Relaxed structures: NbWGeSi3

In NbWGeSi3, one Si atom in 12 (next to 4 Ge, 3 Nb, 1 Si and 2 W) was replaced by Ga or Sb. All runs used one cell of 24 atoms, in which the atoms and the lattice relaxed.

Ga substituting for Si (next to 4 Ge, 3 Nb, 1 Si and 2 W) in NbWGeSi3 (Pm), 1 in 12, relaxed in PBEsol:
24
Lattice="4.6609 -4.6099 0.0496 4.6609 4.6099 0.0496 -4.6394 0 7.9674" pbc="T T T"
Si 5.81 -2.305 0.718
Si 5.818 2.305 0.734
Si 2.333 0.014 1.344
Si 6.993 -0.014 1.394
Nb 3.463 -2.305 2.003
Nb 3.512 2.305 1.999
Ge -0.005 -0.001 2.677
Ge 4.656 0.001 2.727
Si 1.199 -2.305 3.337
Ga 1.174 2.305 3.322
W 2.335 -4.567 4.064
W 2.335 -0.043 4.064
Ge 3.527 -2.305 4.721
Ge 3.5 2.305 4.705
Si 0.046 0.01 5.375
Si 4.706 -0.01 5.425
Nb 1.179 -2.305 6.037
Nb 1.187 2.305 6.076
Si -2.308 -0.002 6.649
Si 2.353 0.002 6.699
Si -1.152 -2.305 7.357
Si -1.154 2.305 7.359
W 0.022 0 7.991
W 4.683 0 8.04

Sb substituting for Si (next to 4 Ge, 3 Nb, 1 Si and 2 W) in NbWGeSi3 (Pm), 1 in 12, relaxed in PBEsol:
24
Lattice="4.6764 -4.6467 0.0368 4.6764 4.6467 0.0368 -4.6775 0 8.0385" pbc="T T T"
Si 5.831 -2.323 0.617
Si 5.834 2.323 0.709
Si 2.344 -0.012 1.316
Si 7.021 0.012 1.353
Nb 3.46 -2.323 2.006
Nb 3.513 2.323 1.99
Ge -0.049 -0.074 2.674
Ge 4.627 0.074 2.71
Si 1.214 -2.323 3.357
Sb 1.171 2.323 3.352
W 2.341 -4.599 4.09
W 2.341 -0.048 4.09
Ge 3.461 -2.323 4.811
Ge 3.565 2.323 4.779
Si 0.034 -0.001 5.444
Si 4.711 0.001 5.481
Nb 1.167 -2.323 6.079
Nb 1.18 2.323 6.121
Si -2.337 -0.001 6.702
Si 2.339 0.001 6.739
Si -1.177 -2.323 7.431
Si -1.165 2.323 7.427
W -0.001 -0.004 8.053
W 4.676 0.004 8.09
